Ca2Mn2VO8 (C2)

Ca2Mn2VO8 was derived from Ca2V3O8 (C2/m) by replacing 66.7% of the V by Mn in an ordered pattern.

The geometry is from HSE06 (420 eV cutoff) under symmetry constraints. Values from r2SCAN and the machine-learned potential PET-OMat-S follow a separate relaxation.

Computing times, on virtual CPUs of a shared AMD EPYC server
Method | k-points | One run
HSE06 | 7×7×7 | 2.5 min on 16 CPUs
r2SCAN | 7×7×7 | 3.9 min on 2 CPUs
r2SCAN+rVV10 | 7×7×7 | 1.9 min on 2 CPUs
PET-OMat-S | n/a | under 1 s on 1 CPU
One run is the wall time to compute the 13-atom cell from scratch, at fixed geometry with those k-points, plus any analysis of its bands, orbitals and charges, which differs between methods.

The formation energy's elemental references include antiferromagnetic fcc Mn. Bulk Ca2Mn2VO8 was computed with parallel spins. At its relaxed geometry under PBEsol, the lower of two antiparallel starts ends within 15 meV per magnetic atom, so the true order is left open.

Property | HSE06 | r2SCAN | PET-OMat-S
Band gap (eV) | 2.60 | 0.71 | n/a
Formation energy (eV/atom) | −2.445 | −2.678 | n/a
Spin moment per atom (μB) | 0.54 | 0.54 | n/a
Volume per atom (Å³) | 11.59 | 11.64 | 12.16

PBEsol in a DFT program disagrees on the band gap, giving 0.00 eV. PBEsol+DMFT in the program w2dynamics has no result, as its self-consistent loop didn't settle.

At 0 K, PBEsol in a DFT program finds no imaginary vibration at the zone centre. Its HSE06 energy of mixing from Ca2V3O8 and Ca2Mn3O8 in the C2/m structure is −15 meV/atom.

The crystal is monoclinic (C2). Its primitive cell in extended XYZ format, in Å:
13
Lattice="-2.9754 -5.5185 0.023 2.9754 -5.5185 0.023 0 1.7158 4.5829" pbc="T T T"
O 0.059 -0.388 1.841
O 0.059 -8.933 2.788
O -0.058 -3.465 2.495
O -0.058 -5.856 2.134
O -1.664 -5.096 4.135
O 1.693 -4.238 0.542
O -1.664 -4.225 0.494
O 1.693 -5.084 4.087
Ca 0.021 -1.616 3.837
Ca 0.021 -7.705 0.792
Mn -2.927 -5.518 0.023
Mn -1.485 -4.661 2.314
V 1.336 -4.661 2.314